Relaxed structures: HgZnTe2

The amount of Bi in HgZnTe2 was varied, by putting it in place of one Hg atom (site 1 of 3) in cells of 36 and 24 atoms. In each cell the atoms and the lattice relaxed.

Bi substituting for Hg (site 1 of 3) in HgZnTe2 (P3m1), 11.1% Bi, relaxed in PBE (VASP):
{"group": "P31m", "cell": {"a": 7.856, "c": 22.738}, "sites": [["Bi", "1a", 0, 0, 0.4257], ["Hg", "2b", "1/3", "2/3", 0.4291], ["Hg", "3c", 0, 0.3398, 0.6075], ["Hg", "3c", 0, 0.6736, 0.2414], ["Te", "1a", 0, 0, 0.0411], ["Te", "1a", 0, 0, 0.5633], ["Te", "2b", "1/3", "2/3", 0.041], ["Te", "2b", "1/3", "2/3", 0.5544], ["Te", "3c", 0, 0.3345, 0.7331], ["Te", "3c", 0, 0.338, 0.1943], ["Te", "3c", 0, 0.6538, 0.3686], ["Te", "3c", 0, 0.6672, 0.8869], ["Zn", "1a", 0, 0, 0.923], ["Zn", "2b", "1/3", "2/3", 0.923], ["Zn", "3c", 0, 0.3328, 0.0764], ["Zn", "3c", 0, 0.667, 0.769]]}

Bi substituting for Hg (site 1 of 3) in HgZnTe2 (P3m1), 16.7% Bi, relaxed in PBE (VASP):
24
Lattice="4.512 0.0032 -0.0092 -2.2588 3.9059 0.0046 0.0932 -0.0001 45.8518" pbc="T T T"
Te -0.001 2.605 0.653
Zn 2.258 1.304 1.46
Te 2.264 1.304 4.139
Hg 0.011 0 5.25
Te 0.017 0 8.155
Bi 0.018 2.605 9.948
Te 0.025 2.605 13.054
Hg 2.284 1.304 14.252
Te 2.29 1.304 17.096
Zn 0.036 0 17.926
Te 0.042 0 20.6
Zn 0.042 2.605 21.437
Te 0.047 2.605 24.108
Zn 2.306 1.304 24.929
Te 2.311 1.304 27.593
Hg 0.058 0 28.71
Te 0.064 0 31.549
Hg 0.065 2.605 32.661
Te 0.07 2.605 35.509
Hg 2.33 1.304 36.618
Te 2.335 1.304 39.481
Zn 0.082 0 40.301
Te 0.087 0 42.992
Zn 0.087 2.605 43.816
